Relaxed structures: VMoP2

In VMoP2, every P atom was replaced by N or As. Each began in the structure of VMoP2, and the atoms and the lattice relaxed within its symmetry.

VMoP2 (P-3m1), relaxed in optB88-vdW (VASP):
{"group": "P-3m1", "cell": {"a": 3.194, "c": 6.371}, "sites": [["Mo", "1b", 0, 0, 0.5], ["P", "2d", "1/3", "2/3", 0.2409], ["V", "1a", 0, 0, 0]]}

VMoP2 (P-3m1), relaxed in SCAN+rVV10 (VASP):
{"group": "P-3m1", "cell": {"a": 3.152, "c": 6.331}, "sites": [["Mo", "1b", 0, 0, 0.5], ["P", "2d", "1/3", "2/3", 0.2406], ["V", "1a", 0, 0, 0]]}

VMoP2 (P-3m1), relaxed in LAK (VASP):
{"group": "P-3m1", "cell": {"a": 3.196, "c": 6.374}, "sites": [["Mo", "1b", 0, 0, 0.5], ["P", "2d", "1/3", "2/3", 0.241], ["V", "1a", 0, 0, 0]]}

VMoP2 (P-3m1), relaxed in HSE06 (our DFT code):
{"group": "P-3m1", "cell": {"a": 3.129, "c": 6.334}, "sites": [["Mo", "1b", 0, 0, 0.5], ["P", "2d", "1/3", "2/3", 0.2405], ["V", "1a", 0, 0, 0]]}

VMoN2 (P-3m1), relaxed in optB88-vdW (VASP):
{"group": "P-3m1", "cell": {"a": 2.815, "c": 5.489}, "sites": [["Mo", "1b", 0, 0, 0.5], ["N", "2d", "1/3", "2/3", 0.2352], ["V", "1a", 0, 0, 0]]}

VMoN2 (P-3m1), relaxed in SCAN+rVV10 (VASP):
{"group": "P-3m1", "cell": {"a": 2.792, "c": 5.465}, "sites": [["Mo", "1b", 0, 0, 0.5], ["N", "2d", "1/3", "2/3", 0.2331], ["V", "1a", 0, 0, 0]]}

VMoN2 (P-3m1), relaxed in LAK (VASP):
{"group": "P-3m1", "cell": {"a": 2.835, "c": 5.514}, "sites": [["Mo", "1b", 0, 0, 0.5], ["N", "2d", "1/3", "2/3", 0.2324], ["V", "1a", 0, 0, 0]]}

VMoN2 (P-3m1), relaxed in HSE06 (our DFT code):
{"group": "P-3m1", "cell": {"a": 2.774, "c": 5.436}, "sites": [["Mo", "1b", 0, 0, 0.5], ["N", "2d", "1/3", "2/3", 0.2341], ["V", "1a", 0, 0, 0]]}

VMoAs2 (P-3m1), relaxed in r2SCAN (our DFT code):
{"group": "P-3m1", "cell": {"a": 3.299, "c": 6.603}, "sites": [["As", "2d", "1/3", "2/3", 0.2414], ["Mo", "1b", 0, 0, 0.5], ["V", "1a", 0, 0, 0]]}

VMoAs2 (P-3m1), relaxed in PBEsol (our DFT code):
{"group": "P-3m1", "cell": {"a": 3.25, "c": 6.629}, "sites": [["As", "2d", "1/3", "2/3", 0.2413], ["Mo", "1b", 0, 0, 0.5], ["V", "1a", 0, 0, 0]]}

VMoAs2 (P-3m1), relaxed in optB88-vdW (VASP):
{"group": "P-3m1", "cell": {"a": 3.319, "c": 6.668}, "sites": [["As", "2d", "1/3", "2/3", 0.2414], ["Mo", "1b", 0, 0, 0.5], ["V", "1a", 0, 0, 0]]}

VMoAs2 (P-3m1), relaxed in SCAN+rVV10 (VASP):
{"group": "P-3m1", "cell": {"a": 3.25, "c": 6.619}, "sites": [["As", "2d", "1/3", "2/3", 0.2414], ["Mo", "1b", 0, 0, 0.5], ["V", "1a", 0, 0, 0]]}

VMoAs2 (P-3m1), relaxed in LAK (VASP):
{"group": "P-3m1", "cell": {"a": 3.324, "c": 6.669}, "sites": [["As", "2d", "1/3", "2/3", 0.2415], ["Mo", "1b", 0, 0, 0.5], ["V", "1a", 0, 0, 0]]}

VMoAs2 (P-3m1), relaxed in HSE06 (our DFT code):
{"group": "P-3m1", "cell": {"a": 3.247, "c": 6.63}, "sites": [["As", "2d", "1/3", "2/3", 0.2412], ["Mo", "1b", 0, 0, 0.5], ["V", "1a", 0, 0, 0]]}

VMoAs2 (P-3m1), held on the lattice of VMoP2, relaxed in r2SCAN (our DFT code):
{"group": "P-3m1", "cell": {"a": 3.174, "c": 6.329}, "sites": [["As", "2d", "1/3", "2/3", 0.2392], ["Mo", "1b", 0, 0, 0.5], ["V", "1a", 0, 0, 0]]}

VMoAs2 (P-3m1), held on the lattice of VMoP2, relaxed in PBEsol (our DFT code):
{"group": "P-3m1", "cell": {"a": 3.134, "c": 6.337}, "sites": [["As", "2d", "1/3", "2/3", 0.239], ["Mo", "1b", 0, 0, 0.5], ["V", "1a", 0, 0, 0]]}

VMoAs2 (P-3m1), held on the lattice of VMoP2, relaxed in optB88-vdW (VASP):
{"group": "P-3m1", "cell": {"a": 3.194, "c": 6.372}, "sites": [["As", "2d", "1/3", "2/3", 0.239], ["Mo", "1b", 0, 0, 0.5], ["V", "1a", 0, 0, 0]]}

VMoAs2 (P-3m1), held on the lattice of VMoP2, relaxed in SCAN+rVV10 (VASP):
{"group": "P-3m1", "cell": {"a": 3.152, "c": 6.331}, "sites": [["As", "2d", "1/3", "2/3", 0.2392], ["Mo", "1b", 0, 0, 0.5], ["V", "1a", 0, 0, 0]]}

VMoAs2 (P-3m1), held on the lattice of VMoP2, relaxed in LAK (VASP):
{"group": "P-3m1", "cell": {"a": 3.196, "c": 6.374}, "sites": [["As", "2d", "1/3", "2/3", 0.2394], ["Mo", "1b", 0, 0, 0.5], ["V", "1a", 0, 0, 0]]}

VMoAs2 (P-3m1), held on the lattice of VMoP2, relaxed in HSE06 (our DFT code):
{"group": "P-3m1", "cell": {"a": 3.129, "c": 6.332}, "sites": [["As", "2d", "1/3", "2/3", 0.2389], ["Mo", "1b", 0, 0, 0.5], ["V", "1a", 0, 0, 0]]}
